Relaxed structures from a DFT study of interstitial W in HfO2 (Pca21)

They can include metastable forms and reference structures, such as a clean host or a free molecule. Learned potentials proposed many of the starting structures, and made any amorphous part.

A periodic cell (Hf32O64W, charge +6), relaxed in r2SCAN:
97
Lattice="10.4923 0 0 5.2462 -10.0601 0 5.2462 0 -10.1175" pbc="T T T"
Hf 15.921 -3.928 -10.112
Hf 10.663 -3.763 -10.11
Hf 7.99 -1.405 -10.074
Hf 10.742 -8.864 -10.035
Hf 13.607 -1.327 -9.985
Hf 17.116 -8.822 -9.88
W 14.305 -8.652 -9.76
O 15.303 -10.043 -9.087
O 12.771 -9.666 -9.015
O 4.795 -0.272 -8.91
O 17.178 -5.196 -8.801
O 11.849 -5.145 -8.798
O 14.522 -4.939 -8.844
O 9.29 -4.826 -8.806
O 17.977 -10.042 -8.66
O 8.384 -7.413 -8.566
O 16.105 -7.821 -8.487
O 13.694 -7.3 -8.548
O 6.15 -2.726 -8.531
O 11.297 -2.726 -8.415
O 14.007 -2.367 -8.266
O 8.658 -2.142 -8.306
O 11.15 -7.839 -8.216
Hf 7.692 -3.819 -7.562
Hf 10.242 -6.188 -7.547
Hf 15.577 -6.116 -7.502
Hf 12.884 -3.838 -7.517
Hf 10.392 -1.306 -7.375
Hf 5.171 -1.442 -7.316
Hf 18.379 -8.707 -7.092
Hf 12.847 -8.608 -7.116
O 14.238 -9.951 -6.375
O 11.581 -5.188 -6.306
O 6.364 -5.083 -6.282
O 8.976 -4.902 -6.272
O 14.255 -4.881 -6.298
O 6.387 -0.032 -6.347
O 11.62 -0.008 -6.298
O 9.047 -10.041 -6.188
O 14.571 -7.414 -6.111
O 9.365 -7.46 -6.031
O 6.865 -2.631 -5.996
O 12.167 -2.711 -5.927
O 17.257 -7.598 -5.824
O 9.585 -2.29 -5.803
O 4.324 -2.313 -5.654
O 12.034 -7.675 -5.591
Hf 7.952 -1.187 -5.056
Hf 15.743 -8.832 -5.038
Hf 7.943 -6.133 -4.95
Hf 13.228 -6.129 -4.977
Hf 10.57 -3.872 -5.002
Hf 10.501 -8.917 -4.937
Hf 5.356 -3.845 -4.926
Hf 13.173 -1.261 -4.923
O 14.449 -9.888 -3.811
O 11.829 -5.221 -3.767
O 9.247 -4.86 -3.758
O 14.458 -4.846 -3.769
O 6.561 -0.208 -3.822
O 11.792 -0.15 -3.805
O 9.183 -9.889 -3.664
O 6.621 -5.163 -3.729
O 13.93 -7.276 -3.421
O 11.239 -2.783 -3.353
O 5.966 -7.843 -3.258
O 8.614 -7.264 -3.335
O 8.568 -2.175 -3.323
O 11.173 -7.926 -3.222
O 5.969 -2.803 -3.214
O 3.32 -2.171 -3.18
Hf 7.621 -8.913 -2.595
Hf 12.969 -8.925 -2.634
Hf 5.056 -6.201 -2.483
Hf 10.352 -6.233 -2.547
Hf 12.908 -3.852 -2.538
Hf 7.724 -3.784 -2.482
Hf 10.308 -1.146 -2.526
Hf 5.088 -1.147 -2.448
O 9.091 -4.957 -1.267
O 3.86 -4.769 -1.276
O 8.887 -9.874 -1.153
O 14.311 -9.842 -1.182
O 11.679 -5.241 -1.246
O 6.436 -5.14 -1.25
O 1.17 -0.165 -1.228
O 6.497 -0.118 -1.227
O 12.665 -7.623 -1.05
O 9.816 -2.323 -0.882
O 9.961 -7.515 -0.76
O 12.378 -2.942 -0.783
O 7.403 -7.83 -0.695
O 4.698 -7.127 -0.673
O 7.221 -2.855 -0.674
O 4.493 -2.145 -0.731
Hf 13.361 -6.038 -0.019
Hf 7.86 -5.926 -0.004

A periodic cell (Hf64O128W, charge +6), relaxed in r2SCAN:
193
Lattice="0 10.0601 10.1175 0 10.0601 -10.1175 -10.4923 10.0601 0" pbc="T T T"
O -3.813 14.872 -8.867
O -0.968 10.097 -8.809
O -6.418 15.294 -8.836
O -1.879 12.829 -8.408
O -7.041 17.971 -8.284
Hf -5.41 13.887 -7.594
Hf -7.963 16.29 -7.566
Hf -2.785 11.239 -7.544
Hf -0.234 8.746 -7.422
O -9.341 20.04 -6.4
O -1.487 10.17 -6.269
O -4.051 14.896 -6.326
O -6.668 15.283 -6.302
O -0.789 12.857 -5.869
O -8.647 17.333 -5.858
O -3.37 17.293 -5.861
O -3.38 12.227 -5.832
O -6.003 12.885 -5.817
O -5.948 17.92 -5.789
O -0.769 7.805 -5.724
O -8.753 22.372 -5.453
Hf -5.104 11.213 -5.094
Hf -2.465 13.89 -5.068
Hf -5.069 16.239 -5.055
Hf -7.697 18.928 -5.072
Hf -2.526 8.827 -5.018
Hf -7.666 13.896 -5.033
Hf -10.308 16.243 -4.981
Hf -10.483 21.316 -4.946
O -6.477 20.302 -3.854
O -1.205 5.178 -3.802
O -3.88 9.827 -3.792
O -1.256 10.165 -3.759
O -9.048 14.908 -3.774
O -3.826 14.877 -3.784
O -6.412 15.247 -3.789
O -1.233 15.243 -3.785
O -9.111 19.902 -3.841
O -3.844 19.943 -3.791
O -6.471 10.248 -3.749
O -9.096 24.935 -3.743
O -4.499 12.23 -3.39
O -1.803 12.804 -3.424
O -7.113 12.891 -3.255
O -4.492 17.286 -3.299
O -7.138 17.928 -3.317
O -7.136 22.955 -3.262
O -1.897 7.845 -3.234
O -9.75 17.257 -3.244
O -1.895 17.929 -3.203
O -9.839 22.21 -3.117
Hf -2.765 11.189 -2.658
Hf -8.065 11.211 -2.629
Hf -5.321 13.884 -2.598
Hf -0.187 3.844 -2.543
Hf -2.79 6.195 -2.512
Hf -5.4 8.882 -2.486
Hf -0.143 8.873 -2.528
Hf -0.16 13.885 -2.494
Hf -7.995 16.294 -2.539
Hf -2.802 16.267 -2.526
Hf -5.4 18.962 -2.544
Hf -8.05 21.274 -2.531
O -1.418 5.182 -1.275
O -9.322 14.923 -1.276
O -4.054 14.955 -1.258
O -6.619 15.188 -1.296
O -1.365 15.346 -1.278
O -9.265 19.886 -1.265
O -4.032 19.914 -1.264
O -6.648 20.283 -1.297
O -3.973 9.934 -1.221
O -6.873 10.227 -1.213
O -1.431 10.284 -1.195
O -3.225 12.553 -1.179
O -1.447 20.312 -1.197
O -9.27 24.939 -1.23
O -0.62 2.823 -0.753
O -5.98 7.836 -0.766
O -0.656 7.869 -0.756
O -5.787 12.574 -0.785
O -5.95 17.903 -0.788
O -3.329 22.319 -0.8
O -8.606 27.283 -0.798
O -3.318 7.205 -0.735
O -8.342 12.307 -0.7
O -0.687 12.959 -0.696
O -8.52 17.194 -0.699
O -3.312 17.255 -0.702
O -0.689 17.92 -0.722
O -8.542 22.271 -0.724
O -5.94 22.957 -0.718
Hf -2.406 14.052 -0.076
Hf -2.451 3.83 -0.008
Hf -5.049 6.155 -0.011
Hf -7.855 14.224 -0.038
Hf -10.352 16.278 0.023
Hf -5.053 16.31 0.011
Hf -7.675 18.942 -0.003
Hf -2.397 18.916 0.024
Hf -10.299 21.294 -0.005
Hf -5.04 21.28 0.002
Hf -7.692 23.954 0.004
Hf -10.298 26.311 0
Hf -7.674 8.647 0.061
Hf -2.316 8.764 0.06
Hf -10.314 11.261 0.095
Hf -3.975 11.387 0.212
W -6.759 11.49 0.362
O -5.857 9.983 0.928
O -8.299 10.428 1.081
O -1.211 5.179 1.254
O -2.528 12.45 1.294
O -3.824 14.848 1.295
O -9.117 14.952 1.298
O -1.159 15.101 1.305
O -6.474 15.218 1.256
O -3.719 19.936 1.28
O -8.963 19.957 1.278
O -6.381 20.278 1.252
O -9.028 25.057 1.306
O -0.991 10.167 1.355
O -3.454 9.891 1.467
O -5.167 12.171 1.617
O -7.387 12.859 1.575
O -9.596 27.571 1.628
O -4.453 7.213 1.737
O -1.792 7.772 1.781
O -4.508 17.243 1.807
O -9.72 17.271 1.771
O -1.851 17.814 1.814
O -7.109 17.907 1.785
O -4.521 22.283 1.79
O -9.807 22.352 1.753
O -7.166 22.983 1.802
O -9.801 12.23 1.93
Hf -2.77 6.154 2.519
Hf -5.395 18.937 2.526
Hf -8.022 21.302 2.532
Hf -0.217 3.858 2.553
Hf -5.238 8.797 2.623
Hf -0.074 8.822 2.585
Hf -0.015 13.949 2.599
Hf -5.424 13.998 2.589
Hf -2.808 16.22 2.569
Hf -8.043 16.315 2.577
Hf -2.529 11.198 2.875
Hf -8.123 11.482 3.023
O -6.667 10.177 3.664
O -1.43 5.178 3.796
O -9.275 14.871 3.817
O -4.093 14.913 3.817
O -1.411 15.187 3.815
O -6.64 15.263 3.795
O -9.259 19.95 3.819
O -4.065 19.901 3.804
O -6.681 20.301 3.797
O -9.27 24.994 3.828
O -3.983 9.94 3.861
O -1.327 10.069 3.939
O -0.984 12.636 3.97
O -6.283 12.744 4.082
O -3.56 12.395 4.178
O -3.344 17.219 4.33
O -8.584 17.262 4.332
O -5.966 17.938 4.321
O -8.698 22.37 4.298
O -0.719 7.786 4.363
Hf -5.112 11.239 5.065
Hf -2.502 13.926 5.087
Hf -10.336 16.225 5.108
Hf -5.088 16.305 5.102
Hf -7.681 18.925 5.072
Hf -10.321 21.248 5.08
Hf -2.437 8.769 5.166
Hf -7.702 14.004 5.151
O -3.826 14.92 6.322
O -6.45 15.261 6.33
O -9.091 19.914 6.318
O -1.193 10.23 6.393
O -1.866 12.852 6.749
O -4.515 12.269 6.762
O -9.751 22.32 6.826
O -9.769 17.26 6.866
O -4.529 17.293 6.871
O -7.129 17.933 6.857
Hf -2.776 11.191 7.601
Hf -5.41 13.882 7.628
Hf -8.033 16.251 7.587
Hf -0.149 8.879 7.654
O -4.031 14.897 8.846
O -6.656 15.255 8.856
O -9.363 20.013 8.913

A periodic cell (Hf32O64W, charge +6), relaxed in r2SCAN:
97
Lattice="10.4923 0 0 5.2462 -10.0601 0 5.2462 0 -10.1175" pbc="T T T"
Hf 13.323 -1.211 -10.082
O 19.282 -9.455 -8.943
O 11.923 -5.17 -8.874
O 9.274 -4.838 -8.88
O 14.54 -4.767 -8.888
O 11.657 -0.295 -8.861
O 14.318 -9.824 -8.84
O 17.208 -5.322 -8.838
O 5.781 -0.136 -8.764
O 16.297 -7.814 -8.465
O 11.316 -7.774 -8.379
O 13.812 -7.059 -8.363
O 6.037 -3.02 -8.421
O 8.533 -2.206 -8.422
O 11.188 -2.879 -8.287
O 13.956 -2.092 -8.25
O 8.721 -7.293 -8.129
W 9.946 -8.87 -7.605
Hf 17.631 -8.912 -7.577
Hf 15.554 -6.084 -7.642
Hf 10.417 -5.947 -7.624
Hf 7.744 -3.924 -7.642
Hf 12.961 -3.782 -7.599
Hf 10.168 -1.231 -7.583
Hf 5.32 -1.626 -7.312
Hf 13.236 -8.58 -7.241
O 8.827 -9.94 -6.502
O 11.305 -9.77 -6.458
O 11.746 -5.183 -6.31
O 6.485 -5.146 -6.313
O 9.105 -4.943 -6.324
O 14.378 -4.832 -6.318
O 11.452 -0.135 -6.272
O 14.139 -10.036 -6.216
O 9.892 -7.494 -6.125
O 14.839 -7.439 -6.083
O 6.928 -2.555 -6.085
O 17.504 -7.82 -5.809
O 12.376 -2.831 -5.814
O 9.671 -2.337 -5.831
O 12.38 -7.767 -5.585
O 4.464 -2.22 -5.618
Hf 8.019 -6.216 -5.083
Hf 13.348 -6.129 -5.001
Hf 5.443 -3.906 -4.998
Hf 10.698 -3.866 -5.015
Hf 13.226 -1.241 -4.983
Hf 15.828 -8.851 -4.896
Hf 8.104 -1.325 -4.879
Hf 10.697 -8.669 -4.635
O 9.347 -9.981 -3.865
O 6.731 -0.116 -3.851
O 6.727 -5.257 -3.803
O 11.959 -5.241 -3.776
O 9.296 -4.907 -3.805
O 14.605 -4.865 -3.768
O 11.962 -0.164 -3.766
O 14.607 -9.99 -3.702
O 8.931 -7.435 -3.616
O 14.04 -7.321 -3.381
O 6.138 -2.816 -3.366
O 11.29 -2.873 -3.293
O 6.112 -7.861 -3.232
O 8.713 -2.276 -3.218
O 3.384 -2.199 -3.212
O 11.402 -7.836 -2.997
Hf 7.835 -8.913 -2.593
Hf 5.17 -1.21 -2.577
Hf 5.137 -6.208 -2.492
Hf 10.378 -6.15 -2.483
Hf 7.759 -3.902 -2.492
Hf 13.014 -3.87 -2.502
Hf 10.432 -1.26 -2.459
Hf 13.094 -8.921 -2.447
O 9.203 -9.889 -1.337
O 11.782 -5.267 -1.256
O 6.509 -5.207 -1.272
O 3.885 -4.875 -1.264
O 9.147 -4.86 -1.285
O 1.39 -0.242 -1.25
O 6.573 -0.238 -1.305
O 14.476 -9.922 -1.215
O 7.212 -7.862 -0.842
O 4.54 -7.226 -0.755
O 9.747 -7.23 -0.817
O 1.928 -2.869 -0.769
O 4.58 -2.185 -0.782
O 7.193 -2.864 -0.704
O 9.789 -2.217 -0.717
O 12.463 -7.95 -0.649
Hf 5.553 -8.882 -0.27
Hf 10.638 -8.929 -0.107
Hf 10.705 -3.886 -0.061
Hf 2.933 -1.239 -0.094
Hf 8.074 -6.183 -0.023
Hf 13.295 -6.236 -0.028
Hf 5.464 -3.848 -0.014

A periodic cell (Hf64O128W, charge +6), relaxed in r2SCAN:
193
Lattice="0 10.0601 10.1175 0 10.0601 -10.1175 -10.4923 10.0601 0" pbc="T T T"
O -1.617 10.703 -8.988
O -6.504 15.307 -8.852
O -3.862 14.894 -8.836
O -9.886 20.021 -8.757
O -7.242 17.973 -8.345
O -1.789 12.838 -8.105
Hf -3.276 11.241 -7.592
W -0.477 11.287 -7.601
Hf -5.507 13.982 -7.568
Hf -8.047 16.206 -7.645
Hf -10.457 18.514 -7.284
O -1.615 10.168 -6.531
O -9.646 20.42 -6.438
O -4.088 14.911 -6.311
O -1.446 15.222 -6.313
O -6.719 15.303 -6.307
O -6.759 20.177 -6.212
O -0.595 12.636 -6.106
O -8.848 17.6 -6.065
O -3.42 12.267 -5.805
O -5.997 12.933 -5.8
O -3.374 17.264 -5.776
O -6.038 17.869 -5.775
O -0.834 7.846 -5.606
O -8.617 22.417 -5.539
Hf -7.725 13.9 -5.055
Hf -2.55 13.944 -5.062
Hf -2.569 8.837 -4.985
Hf -5.181 11.279 -4.99
Hf -10.38 16.179 -4.99
Hf -5.1 16.25 -5.032
Hf -7.657 18.835 -4.882
Hf -10.355 21.508 -4.599
O -9.048 20.038 -3.852
O -1.245 5.222 -3.775
O -3.868 9.905 -3.774
O -1.22 10.148 -3.849
O -6.479 10.237 -3.77
O -9.119 14.886 -3.787
O -3.82 14.872 -3.787
O -1.255 15.246 -3.796
O -6.477 15.259 -3.781
O -3.833 19.921 -3.791
O -9.099 24.975 -3.764
O -6.423 20.251 -3.73
O -1.668 12.716 -3.558
O -4.491 12.288 -3.263
O -7.15 12.881 -3.292
O -9.72 17.314 -3.338
O -1.91 17.922 -3.286
O -7.099 22.968 -3.291
O -1.965 7.881 -3.204
O -4.538 17.236 -3.241
O -7.127 17.883 -3.206
O -9.681 22.368 -2.977
Hf -8.021 11.215 -2.559
Hf -0.216 3.845 -2.52
Hf -2.835 6.204 -2.51
Hf -0.195 8.845 -2.509
Hf -5.427 8.89 -2.525
Hf -2.82 11.232 -2.516
Hf -5.435 13.924 -2.499
Hf -0.203 13.998 -2.459
Hf -8.066 16.214 -2.488
Hf -2.809 16.276 -2.521
Hf -5.364 18.909 -2.473
Hf -7.947 21.309 -2.461
O -1.45 5.219 -1.268
O -4.044 9.885 -1.268
O -1.419 10.254 -1.304
O -9.32 14.909 -1.262
O -4.06 14.929 -1.264
O -6.682 15.284 -1.262
O -1.446 15.263 -1.267
O -9.276 19.918 -1.306
O -4.004 19.93 -1.264
O -9.282 24.943 -1.258
O -6.65 10.258 -1.25
O -6.638 20.277 -1.248
O -8.602 12.241 -0.762
O -3.369 12.256 -0.775
O -0.748 17.922 -0.754
O -6.002 22.942 -0.772
O -0.764 2.89 -0.702
O -3.388 7.208 -0.708
O -5.991 7.894 -0.715
O -0.751 7.894 -0.738
O -5.999 12.924 -0.739
O -0.765 12.913 -0.743
O -8.624 17.272 -0.737
O -3.342 17.294 -0.714
O -5.975 17.956 -0.689
O -3.368 22.302 -0.734
O -8.589 27.306 -0.72
O -8.548 22.235 -0.626
Hf -10.307 11.231 -0.307
Hf -5.144 21.256 -0.063
Hf -2.523 3.884 -0.046
Hf -5.087 6.197 0.011
Hf -7.644 8.837 -0.026
Hf -2.504 8.915 -0.003
Hf -5.127 11.238 0.008
Hf -7.715 13.945 -0.024
Hf -2.49 13.901 0.037
Hf -10.351 16.307 -0.009
Hf -5.093 16.286 0.008
Hf -2.437 18.904 0.027
Hf -7.751 18.961 0.001
Hf -10.348 21.287 -0.013
Hf -7.72 23.946 0.016
Hf -10.35 26.288 -0.042
O -1.298 5.249 1.238
O -1.286 10.267 1.236
O -9.154 19.909 1.249
O -3.931 9.864 1.263
O -6.596 10.308 1.33
O -3.855 14.926 1.265
O -9.104 14.953 1.26
O -6.482 15.342 1.255
O -1.239 15.292 1.262
O -4.002 19.857 1.262
O -6.543 20.346 1.267
O -9.113 24.907 1.259
O -4.563 12.273 1.749
O -7.157 13.027 1.739
O -4.656 22.393 1.687
O -9.75 27.214 1.684
O -4.615 7.197 1.831
O -1.978 7.905 1.799
O -9.658 12.412 1.782
O -1.958 12.932 1.83
O -9.848 17.242 1.834
O -4.54 17.274 1.821
O -7.232 17.964 1.803
O -9.854 22.279 1.812
O -1.801 18.015 1.853
O -7.218 23.016 1.851
Hf -0.161 4.163 2.506
Hf -2.873 6.261 2.539
Hf -5.503 8.883 2.543
Hf -0.226 8.912 2.516
Hf -2.858 11.239 2.522
Hf -0.204 13.91 2.538
Hf -5.405 13.983 2.474
Hf -2.817 16.284 2.525
Hf -5.535 18.919 2.528
Hf -8.11 21.3 2.526
Hf -8.052 16.301 2.553
Hf -7.717 11.578 2.939
O -4.122 9.874 3.795
O -1.477 10.259 3.781
O -4.063 14.901 3.797
O -9.316 14.953 3.833
O -6.657 15.251 3.801
O -1.445 15.305 3.805
O -9.351 19.941 3.792
O -4.201 19.979 3.824
O -6.755 20.314 3.813
O -9.296 25.05 3.798
O -6.163 12.675 4.066
O -0.749 7.88 4.321
O -3.412 12.251 4.331
O -3.385 17.28 4.312
O -6.017 17.926 4.327
O -0.737 12.943 4.364
O -8.606 17.268 4.357
O -8.638 22.315 4.354
Hf -2.476 8.89 5.049
Hf -5.072 11.2 5.107
Hf -2.491 13.909 5.057
Hf -10.351 16.326 5.114
Hf -5.093 16.278 5.056
Hf -7.745 18.952 5.066
Hf -10.367 21.295 5.064
Hf -7.698 14.036 5.153
O -1.236 10.233 6.313
O -3.856 14.909 6.333
O -6.45 15.296 6.345
O -9.104 19.932 6.32
O -4.535 12.237 6.842
O -4.545 17.295 6.836
O -1.937 12.917 6.866
O -9.793 17.244 6.886
O -7.175 17.957 6.89
O -9.831 22.243 6.96
Hf -0.194 8.857 7.558
Hf -2.811 11.236 7.581
Hf -5.414 13.917 7.608
Hf -8.025 16.286 7.626
O -1.376 10.221 8.824
O -4.041 14.892 8.875
O -6.648 15.275 8.867
O -9.219 19.859 8.852

A periodic cell (Hf32O64W, charge +6), relaxed in r2SCAN:
97
Lattice="10.4923 0 0 5.2462 -10.0601 0 5.2462 0 -10.1175" pbc="T T T"
Hf 15.734 -8.93 -10.053
Hf 13.227 -6.176 -10.063
Hf 18.469 -6.129 -10.066
Hf 10.595 -3.893 -10.078
Hf 15.825 -3.883 -10.113
Hf 7.924 -1.247 -10.081
O 14.362 -9.92 -8.851
O 19.628 -9.894 -8.931
O 9.208 -4.859 -8.869
O 6.473 -0.249 -8.853
O 11.774 -0.247 -8.895
O 17.053 -5.272 -8.843
O 11.839 -5.215 -8.844
O 14.474 -4.883 -8.85
O 8.592 -7.233 -8.398
O 5.931 -2.878 -8.38
O 13.779 -2.196 -8.402
O 11.108 -7.898 -8.35
O 13.806 -7.232 -8.339
O 11.165 -2.866 -8.303
O 8.55 -2.2 -8.309
O 16.349 -7.981 -8.22
Hf 12.797 -8.902 -7.853
Hf 18.18 -8.927 -7.685
Hf 7.652 -3.887 -7.656
Hf 4.944 -1.249 -7.692
Hf 10.272 -6.194 -7.575
Hf 15.566 -6.246 -7.606
Hf 12.9 -3.841 -7.599
Hf 10.29 -1.21 -7.587
O 9.201 -9.839 -6.351
O 14.481 -9.625 -6.446
O 14.338 -4.862 -6.355
O 9.065 -4.797 -6.36
O 6.4 -5.306 -6.308
O 11.68 -5.16 -6.334
O 11.848 -0.268 -6.309
O 12.073 -10.051 -6.123
O 7.312 -7.791 -5.937
O 12.388 -7.696 -5.878
O 7.081 -2.991 -5.923
O 4.566 -2.215 -5.92
O 9.828 -7.118 -5.765
O 12.431 -2.867 -5.777
O 9.645 -2.117 -5.765
O 14.958 -7.385 -5.6
Hf 8.066 -6.097 -5.081
Hf 13.198 -5.912 -5.077
Hf 5.386 -3.902 -5.116
Hf 10.653 -3.773 -5.077
Hf 16.516 -8.881 -4.962
Hf 10.566 -8.8 -4.982
W 13.652 -8.834 -5.018
Hf 13.444 -1.223 -5.033
Hf 7.846 -1.612 -4.836
O 14.904 -9.949 -4.03
O 12.471 -9.778 -3.838
O 11.872 -5.155 -3.779
O 6.632 -5.124 -3.783
O 14.518 -4.923 -3.797
O 9.262 -4.782 -3.799
O 4.432 -0.051 -3.812
O 12.337 -0.013 -3.726
O 13.745 -7.463 -3.575
O 6.216 -2.542 -3.592
O 8.602 -7.241 -3.395
O 11.266 -2.757 -3.332
O 3.465 -2.332 -3.299
O 6.047 -7.813 -3.198
O 11.189 -7.816 -3.183
O 8.66 -2.203 -3.135
Hf 5.094 -6.179 -2.532
Hf 10.244 -6.182 -2.537
Hf 7.694 -3.894 -2.484
Hf 12.898 -3.844 -2.487
Hf 5.048 -1.331 -2.364
Hf 10.379 -1.219 -2.443
Hf 7.791 -8.702 -2.263
Hf 12.887 -8.611 -2.071
O 14.239 -9.955 -1.355
O 6.394 -5.234 -1.264
O 11.636 -5.244 -1.26
O 3.813 -4.882 -1.273
O 6.378 -0.083 -1.313
O 8.997 -10.003 -1.24
O 9.012 -4.866 -1.243
O 1.133 -0.126 -1.233
O 14.63 -7.414 -1.065
O 9.495 -7.379 -0.899
O 6.947 -2.782 -0.882
O 12.283 -2.853 -0.788
O 4.388 -2.272 -0.682
O 9.703 -2.2 -0.716
O 6.945 -7.821 -0.609
O 12.136 -7.781 -0.46
Hf 7.934 -1.201 -0.063
Hf 5.249 -8.904 -0.041

A periodic cell (Hf64O128W, charge +6), relaxed in r2SCAN:
193
Lattice="0 10.0601 10.1175 0 10.0601 -10.1175 -10.4923 10.0601 0" pbc="T T T"
O -6.439 15.277 -8.863
O -9.105 19.918 -8.887
O -1.26 10.212 -8.831
O -3.852 14.884 -8.839
O -1.894 12.881 -8.361
O -7.137 17.951 -8.342
Hf -0.147 8.896 -7.584
Hf -2.758 11.203 -7.642
Hf -5.361 13.945 -7.646
Hf -8.034 16.309 -7.606
O -6.585 15.297 -6.361
O -1.377 10.274 -6.314
O -4.029 14.893 -6.308
O -9.245 19.915 -6.333
O -3.223 12.338 -5.889
O -0.671 7.895 -5.794
O -8.527 17.247 -5.766
O -3.279 17.258 -5.764
O -5.918 17.958 -5.799
O -8.533 22.285 -5.775
O -0.67 12.962 -5.738
O -6.07 12.742 -5.607
Hf -2.369 8.854 -5.057
Hf -7.718 14.246 -5.087
Hf -7.668 18.969 -5.068
Hf -10.277 21.306 -5.06
Hf -4.611 11.264 -5.024
Hf -2.379 13.991 -5.041
Hf -10.328 16.307 -5.031
Hf -5.011 16.327 -5.05
O -6.205 10.167 -4.031
O -1.211 5.218 -3.796
O -3.651 9.937 -3.752
O -1.122 10.267 -3.766
O -3.792 14.924 -3.779
O -9.051 14.956 -3.769
O -6.422 15.214 -3.789
O -1.165 15.326 -3.774
O -9.027 19.95 -3.795
O -6.416 20.314 -3.808
O -7.269 12.637 -3.575
O -1.863 7.869 -3.273
O -4.454 12.279 -3.254
O -1.887 12.949 -3.271
O -4.503 17.276 -3.253
O -7.13 17.934 -3.268
O -9.76 17.28 -3.242
O -1.853 17.899 -3.246
O -9.744 22.325 -3.24
O -7.167 23.014 -3.221
Hf -0.211 3.896 -2.498
Hf -2.779 6.213 -2.533
Hf -5.301 8.852 -2.464
Hf -0.141 8.891 -2.524
Hf -0.163 13.908 -2.527
Hf -5.325 13.96 -2.52
Hf -8.035 16.323 -2.475
Hf -2.776 16.266 -2.504
Hf -5.406 18.96 -2.535
Hf -8.018 21.303 -2.522
Hf -2.684 11.291 -2.448
Hf -8.04 11.475 -2.037
O -1.428 5.224 -1.258
O -6.679 10.158 -1.343
O -9.279 14.89 -1.257
O -4.054 14.879 -1.254
O -6.622 15.255 -1.271
O -9.28 19.934 -1.266
O -4.061 19.923 -1.252
O -6.658 20.298 -1.278
O -9.266 24.952 -1.258
O -4.022 9.916 -1.245
O -1.408 10.229 -1.234
O -1.409 15.262 -1.246
O -1.469 20.258 -1.219
O -6.239 12.72 -1.032
O -0.778 2.838 -0.757
O -3.344 7.238 -0.761
O -0.75 12.872 -0.773
O -8.654 27.375 -0.807
O -5.926 7.887 -0.695
O -0.714 7.885 -0.71
O -3.4 12.296 -0.717
O -8.585 17.235 -0.701
O -3.349 17.241 -0.717
O -5.975 17.929 -0.746
O -0.756 17.889 -0.697
O -3.361 22.294 -0.721
O -5.957 22.981 -0.716
O -8.561 22.245 -0.623
O -8.724 12.325 -0.432
Hf -2.465 3.862 0.003
Hf -5.056 6.209 0.01
Hf -7.697 8.854 0.013
Hf -2.453 8.879 0.013
Hf -5.073 11.235 0.01
Hf -2.449 13.928 0.039
Hf -10.361 16.261 0.008
Hf -5.077 16.28 0.006
Hf -7.695 18.921 -0.033
Hf -2.521 18.916 0.043
Hf -10.368 21.273 -0.027
Hf -5.087 21.294 -0.007
Hf -7.68 23.968 0.008
Hf -10.319 26.283 0.04
Hf -10.448 11.247 0.083
Hf -7.692 14.015 0.066
O -6.474 10.257 1.216
O -6.507 20.289 1.236
O -1.244 5.214 1.272
O -3.851 9.887 1.256
O -1.233 10.257 1.287
O -9.11 14.882 1.268
O -3.83 14.928 1.267
O -6.451 15.273 1.259
O -1.2 15.276 1.274
O -9.148 19.859 1.262
O -3.882 19.919 1.271
O -9.066 24.968 1.27
O -4.503 7.211 1.81
O -1.899 7.896 1.818
O -4.532 12.259 1.757
O -7.135 12.919 1.785
O -1.894 12.925 1.81
O -9.8 17.242 1.795
O -4.548 17.281 1.811
O -7.152 17.937 1.787
O -1.912 17.938 1.826
O -9.801 22.303 1.779
O -4.541 22.28 1.823
O -7.133 23.003 1.823
O -9.759 27.335 1.79
O -9.845 12.171 1.918
Hf -8.097 21.301 2.231
Hf -0.175 3.832 2.548
Hf -2.8 6.198 2.529
Hf -0.221 8.835 2.507
Hf -5.396 8.915 2.521
Hf -8.041 11.232 2.519
Hf -2.788 11.239 2.53
Hf -0.177 13.948 2.529
Hf -8.04 16.231 2.479
Hf -2.789 16.27 2.545
Hf -5.434 18.897 2.533
Hf -5.409 13.907 2.569
O -6.571 20.569 3.679
O -1.386 5.256 3.795
O -3.983 9.863 3.791
O -6.621 10.26 3.762
O -1.345 10.296 3.837
O -9.271 14.867 3.789
O -4.035 14.919 3.798
O -6.66 15.293 3.79
O -1.409 15.298 3.792
O -3.959 19.887 3.798
O -9.278 25.028 3.791
O -8.987 20.196 3.984
O -8.64 17.2 4.189
O -0.666 7.92 4.305
O -3.322 12.26 4.298
O -0.696 12.971 4.332
O -3.351 17.285 4.328
O -8.642 22.551 4.262
O -5.937 12.932 4.358
O -6.075 17.99 4.369
Hf -10.333 16.231 5.001
Hf -2.412 8.888 5.075
Hf -5.042 11.238 5.057
Hf -7.69 13.913 5.068
Hf -2.476 13.947 5.052
Hf -5.06 16.265 5.054
W -7.465 21.36 5.101
Hf -0.003 11.35 5.191
Hf -7.853 18.513 5.339
O -3.757 9.895 6.33
O -3.835 14.919 6.321
O -9.085 15.005 6.326
O -6.445 15.307 6.332
O -8.622 20.373 6.288
O -1.082 10.16 6.388
O -9.522 17.623 6.571
O -1.883 12.844 6.773
O -4.487 17.302 6.82
O -4.528 12.24 6.868
O -7.044 17.897 7.013
O -9.802 22.352 6.969
Hf -2.807 11.253 7.637
Hf -5.402 13.911 7.59
Hf -0.23 8.803 7.748
Hf -8.004 16.187 7.655
O -9.334 20.052 8.81
O -4.033 14.916 8.855
O -6.649 15.286 8.87
